Crystal record: Au4Pb2AsP2Sb (Cm)

Au4Pb2AsP2Sb was built from Au4Pb2P3Sb (Cm; itself made from Au2PbP2 by substitution) by replacing 33.3% of the P by As in an ordered pattern.

Structure relaxed by PBEsol in the program VASP. Relaxed separately: the machine-learned potential PET-MAD-S 1.6.

Computing times, on virtual CPUs of a shared server
Method | k-points | One run
PBEsol (VASP) | 10×10×3 | 3 min on 4 CPUs
TPSS (VASP) | 10×10×3 | 4.5 min on 12 CPUs
PET-MAD-S 1.6 | n/a | under 1 s on 1 CPU
One run is the wall time to compute the 10-atom cell from scratch, at fixed geometry with those k-points, plus any analysis of its bands, orbitals and charges, which differs between methods.

The density of states is a broadened average over interpolated bands, and can be 20% or more from the value at the Fermi level itself. The formation energy's elemental references include orthorhombic P.

Method | Formation energy (eV/atom) | Volume per atom (Å³) | Bulk modulus (GPa) | Density of states within 0.4 eV of E_F (states/eV per atom)
PBEsol | 0.012 | 23.74 | n/a | 0.35
PET-MAD-S 1.6 | −0.026 | 24.50 | 61 | n/a

It has no band gap in PBEsol.

At 0 K, PET-MAD-S 1.6 finds no imaginary vibration in a supercell of 40 atoms.

data_Au4Pb2AsP2Sb
_symmetry_space_group_name_H-M 'Cm'
_symmetry_Int_Tables_number 8
_cell_length_a 11.751
_cell_length_b 3.436
_cell_length_c 11.763
_cell_angle_alpha 90
_cell_angle_beta 91.3
_cell_angle_gamma 90
loop_
_atom_site_label
_atom_site_fract_x
_atom_site_fract_y
_atom_site_fract_z
As1 0.802 0 0.9632
P1 0.1953 0 0.4356
P2 0.2008 0 0.0495
Sb1 0.8013 0 0.5461
Au1 0.0065 0 0.4792
Au2 0.7667 0 0.7604
Au3 0.0068 0 0.0075
Au4 0.2254 0 0.2431
Pb1 0.5189 0 0.7741
Pb2 0.4764 0 0.2413